Relaxed structures: BiSb3Te6

In a sheet of BiSb3Te6, one Te atom in 12 (site 1 of 6) was replaced by P, As or Br. All runs used one cell of 20 atoms, in which the atoms and the in-plane lattice relaxed.

P substituting for Te (site 1 of 6) in a sheet of BiSb3Te6, 1 in 12, spin-polarized, relaxed in PBE (GPAW):
20
Lattice="0 -8.5353 0 7.4007 4.2677 0 0 0 20.4074" pbc="T T F"
Te 1.18 -2.134 6.407
Te 1.141 -6.401 6.453
Te 5.004 -4.241 6.45
Te 5.004 -0.026 6.45
Sb 6.185 2.134 8.116
Bi 2.473 -4.245 8.227
Bi 2.473 -0.022 8.227
Sb 6.136 -2.134 8.263
Te 7.374 -4.28 10.237
Te 3.718 -2.134 10.237
Te 7.374 0.013 10.237
Te 3.733 2.134 10.274
Sb 1.242 -6.401 12.216
Sb 1.058 -2.134 12.344
Sb 5.016 -4.413 12.371
Sb 5.016 0.145 12.371
P 6.171 2.134 13.708
Te 2.445 -4.309 13.968
Te 6.22 -2.134 13.984
Te 2.445 0.041 13.968

As substituting for Te (site 1 of 6) in a sheet of BiSb3Te6, 1 in 12, spin-polarized, relaxed in PBE (GPAW):
20
Lattice="0 -8.555 0 7.4239 4.2775 0 0 0 20.4074" pbc="T T F"
Te 1.178 -2.139 6.414
Te 1.145 -6.416 6.451
Te 5.021 -4.256 6.457
Te 5.021 -0.021 6.457
Sb 6.205 2.139 8.12
Bi 2.476 -4.263 8.223
Bi 2.476 -0.015 8.223
Sb 6.164 -2.139 8.258
Te 7.398 -4.29 10.237
Te 3.729 -2.139 10.224
Te 7.398 0.012 10.237
Te 3.745 2.139 10.273
Sb 1.246 -6.416 12.185
Sb 1.108 -2.139 12.333
Sb 5.01 -4.382 12.361
Sb 5.01 0.105 12.361
As 6.191 2.139 13.826
Te 2.458 -4.309 13.951
Te 6.227 -2.139 13.966
Te 2.458 0.031 13.951

Br substituting for Te (site 1 of 6) in a sheet of BiSb3Te6, 1 in 12, spin-polarized, relaxed in PBE (GPAW):
20
Lattice="0 -8.8173 0 7.5267 4.4087 0 0 0 20.4074" pbc="T T F"
Te 1.215 -6.613 6.511
Te 5.121 -4.474 6.543
Te 1.192 -2.204 6.535
Te 5.121 0.065 6.543
Sb 6.309 -2.204 8.115
Bi 2.5 -4.434 8.25
Bi 2.5 0.025 8.25
Sb 6.302 2.204 8.238
Te 7.512 -4.379 10.235
Te 7.512 -0.03 10.235
Te 3.771 2.204 10.288
Te 3.79 -2.204 10.433
Sb 1.302 -2.204 12.109
Sb 1.248 -6.613 12.169
Sb 4.963 -4.349 12.285
Sb 4.963 -0.06 12.285
Te 2.485 -4.378 13.858
Te 6.223 -2.204 13.902
Te 2.485 -0.031 13.858
Br 6.28 2.204 13.867
